Relaxed structures: CaCu5

One point defect at a time was put into CaCu5: Ca vacancy; Cu-on-Ca antisite. The perfect cell has 36 atoms. Its lattice was held, and the atoms relaxed.

A neutral Cu-on-Ca antisite in CaCu5 (P6/mmm), 36-atom cell, relaxed in PBEsol (VASP):
{"group": "P6mm", "cell": {"a": 8.711, "c": 7.971}, "sites": [["Ca", "1a", 0, 0, 0.5031], ["Ca", "2b", "1/3", "2/3", 0.4916], ["Ca", "2b", "1/3", "2/3", 0.9961], ["Cu", "1a", 0, 0, 0.095], ["Cu", "3c", 0, 0.5, 0.2325], ["Cu", "3c", 0, 0.5, 0.7615], ["Cu", "6d", 0, 0.2979, 0.9953], ["Cu", "6d", 0, 0.3423, 0.4964], ["Cu", "6e", 0.1645, 0.3289, 0.2518], ["Cu", "6e", 0.169, 0.338, 0.7395]]}
